KMgTeI (P3m1)

KMgTeI was modelled from NaMgTeI (P3m1) by replacing Na by K.

How was it computed?
We optimised the atoms and lattice with plane-wave r2SCAN in VASP, keeping the symmetry. For comparison we relaxed it with PBEsol (VASP).

Computing times, on virtual CPUs of a shared Intel Xeon server
Method | k-points | One run
r2SCAN (VASP) | 8×8×4 | 2.6 min on 1 CPU
PBEsol (VASP) | 8×8×4 | 96 s on 1 CPU
TPSS (VASP) | 8×8×4 | 3.6 min on 1 CPU
mBEEF (VASP) | 8×8×4 | 2.3 min on 1 CPU
DD-r2SCANH (VASP) | 4×4×2 | 2.5 min on 2 CPUs
HSE06 (VASP) | 4×4×2 | 2.5 min on 2 CPUs
One run is the wall time to compute the 4-atom cell from scratch, at fixed geometry with those k-points, plus any analysis of its bands, orbitals and charges, which differs between methods. One run of DD-r2SCANH (VASP) leaves out the run for its permittivity. Semilocal runs correct the energies, forces and stresses of HSE06 (VASP) for a coarse k-mesh, and a single run's time leaves them out.

Spin-orbit coupling is left out of the properties listed below, though the crystal holds I and Te. The formation energy's elemental references include the I2 molecule. For the thermal conductivity, force constants were fitted to randomly displaced supercells, with k-meshes of their own, for the phonons' Boltzmann equation with three-phonon, four-phonon and isotope scattering. The crystal is perfect, ordered and at its 0 K volume, and conduction and scattering by electrons are left out. With r2SCAN or PBEsol, half of about 90 measured crystals came within a fifth and nine in ten within a factor of 2, not counting the softest and most anharmonic, for which no value is given. Where no program gave Born charges under r2SCAN, PBEsol's were used, which in eleven tests changed a value by up to 4%. A learned potential lacks long-range dipole forces, and is typically 10 to 25% from DFT.

Where are the atoms?
The crystal is trigonal (P3m1). Its primitive cell in POSCAR format:
KMgTeI
1.0
4.6098 0 0
-2.3049 3.9922 0
0 0 8.3021
K Mg Te I
1 1 1 1
Direct
0 0 0.0058
0.3333 0.6667 0.4166
0.6667 0.3333 0.2973
0.3333 0.6667 0.747

What does the calculation predict?
Method | Band gap (eV) | Formation energy (eV/atom) | Volume per atom (Å³) | Mean lattice thermal conductivity at 300 K (W/(m K))
r2SCAN | 3.19 | −1.363 | 38.20 | 1.50
PBEsol | 2.50 | −1.151 | 37.39 | 0.99

In r2SCAN the gap is direct; the valence edge is mainly Te p; the conduction edge is mainly Te s and Mg s. The hybrid DD-r2SCANH in the program VASP disagrees on the band gap, giving 4.35 eV.

What is known of its stability?
At 0 K, r2SCAN finds no imaginary vibration at the zone centre.